Relaxed structures: Rh

In pure Rh, a fraction x of the Rh atoms was replaced by Pt. Every composition used one cell of 8 atoms, and the atoms and the lattice relaxed.

Pt3Rh5 (I4/mmm), relaxed in PBEsol (VASP):
{"group": "I4/mmm", "cell": {"a": 5.418, "c": 7.658}, "sites": [["Pt", "2a", 0, 0, 0], ["Pt", "4c", 0, 0.5, 0], ["Rh", "2b", 0, 0, 0.5], ["Rh", "8f", 0.25, 0.25, 0.25]]}
